Relaxed structures: Mn3CuZn4

In Mn3CuZn4, every Cu atom was replaced by Ni, Ag, Pt or Au. Each began in the structure of Mn3CuZn4, and the atoms and the lattice relaxed within its symmetry.

Mn3AgZn4 (Cmmm), held on the lattice of Mn3CuZn4, spin-polarized, relaxed in PBEsol (Quantum ESPRESSO):
{"group": "Cmmm", "cell": {"a": 6.921, "b": 7.697, "c": 3.793}, "sites": [["Ag", "2a", 0, 0, 0], ["Mn", "2b", 0, 0.5, 0], ["Mn", "4j", 0, 0.2591, 0.5], ["Zn", "4e", 0.25, 0.25, 0], ["Zn", "4h", 0.2461, 0.5, 0.5]]}
